Relaxed structures: CaPd2Ge2

The amount of Ga in CaPd2Ge2 was varied, by putting it in place of one Ge atom in cells of 25 and 10 atoms. In each cell the atoms and the lattice relaxed.

Ga substituting for Ge in CaPd2Ge2 (I4/mmm), 10% Ga, relaxed in PBE (VASP):
{"group": "I4", "cell": {"a": 9.753, "c": 10.161}, "sites": [["Ca", "2a", 0, 0, 0.7982], ["Ca", "8c", 0.0997, 0.6995, 0.2999], ["Ga", "2a", 0, 0, 0.4301], ["Ge", "2a", 0, 0, 0.1784], ["Ge", "8c", 0.0997, 0.7004, 0.9239], ["Ge", "8c", 0.1014, 0.6997, 0.6737], ["Pd", "4b", 0, 0.5, 0.0494], ["Pd", "8c", 0.0992, 0.1986, 0.0495], ["Pd", "8c", 0.1009, 0.2035, 0.5516]]}

Ga substituting for Ge in CaPd2Ge2 (I4/mmm), 25% Ga, relaxed in PBE (VASP):
10
Lattice="-2.1865 -2.1865 -5.1173 2.1865 2.1865 -5.1173 4.3178 -4.3178 0" pbc="T T T"
Ge 2.159 -2.159 -8.984
Pd 2.174 -4.323 -7.683
Pd 4.323 -2.174 -7.683
Pd -0.005 -2.144 -7.683
Pd 2.144 0.005 -7.683
Ge 0 0 -6.353
Ca 2.159 -2.159 -5.09
Ge 0 0 -3.819
Ga 2.159 -2.159 -1.305
Ca 0 0 -0.005

Ga substituting for Ge in CaPd2Ge2 (I4/mmm), 25% Ga, relaxed in r2SCAN (VASP):
10
Lattice="-2.1511 -2.1511 -5.1147 2.1511 2.1511 -5.1147 4.2645 -4.2645 0" pbc="T T T"
Ge 2.132 -2.132 -8.99
Pd 2.148 -4.266 -7.678
Pd -0.002 -2.117 -7.678
Pd 4.266 -2.148 -7.678
Pd 2.117 0.002 -7.678
Ge 0 0 -6.34
Ca 2.132 -2.132 -5.088
Ge 0 0 -3.83
Ga 2.132 -2.132 -1.294
Ca 0 0 -0.007
